MoCr5AlGa (P-4m2)

MoCr5AlGa was built from MoCr5Ga2 (P-4m2) by making a 2 + 2 superlattice of Ga and Al (001) planes.

We optimised the atoms and lattice with plane-wave r2SCAN in VASP, keeping the symmetry. For comparison we relaxed it with PBEsol (VASP) and the machine-learned potential MACE-MPA-0.

Computing times, on virtual CPUs of a shared Intel Xeon server
Method | k-points | One run
r2SCAN (VASP) | 7×7×4 | not given
r2SCAN (GPAW) | 7×7×4 | 5.6 min on 8 CPUs
PBEsol (VASP) | 7×7×4 | not given
LAK (VASP) | 7×7×4 | not given
TM (VASP) | 7×7×4 | not given
MACE-MPA-0 | n/a | under 1 s on 1 CPU
One run is the wall time to compute the 16-atom cell from scratch, at fixed geometry with those k-points, plus any analysis of its bands, orbitals and charges, which differs between methods.

The properties listed below are for a state with no moment on Cr. The density of states is a broadened average over interpolated bands, and can be 20% or more from the value at the Fermi level itself. The k-mesh alone can make changes of about 3% in the density of states, so its trend here is hardly resolved.

The crystal is tetragonal (P-4m2). Its primitive cell in extended XYZ format, in Å:
16
Lattice="4.6163 0 0 0 4.6163 0 0 0 9.3102" pbc="T T T"
Cr 0 0 2.334
Cr 0 0 6.976
Cr 3.448 2.308 1.133
Cr 3.43 2.308 5.792
Cr 2.308 1.187 3.519
Cr 2.308 1.168 8.177
Cr 1.168 2.308 1.133
Cr 1.187 2.308 5.792
Cr 2.308 3.43 3.519
Cr 2.308 3.448 8.177
Al 0 2.308 3.425
Al 2.308 0 5.885
Ga 0 2.308 8.07
Ga 2.308 0 1.24
Mo 0 0 0
Mo 0 0 4.655

At 0 K, MACE-MPA-0 finds no imaginary vibration in a supercell of 64 atoms. In r2SCAN it is unstable against its elements.

Method | Formation energy (eV/atom) | Volume per atom (Å³) | Bulk modulus (GPa) | Density of states within 0.4 eV of E_F (states/eV per atom)
r2SCAN | 0.115 | 12.40 | n/a | 0.63
PBEsol | −0.071 | 12.28 | n/a | 0.66
MACE-MPA-0 | −0.026 | 12.83 | 182 | n/a

It has no band gap in r2SCAN, and the states at the Fermi level are mainly Cr d.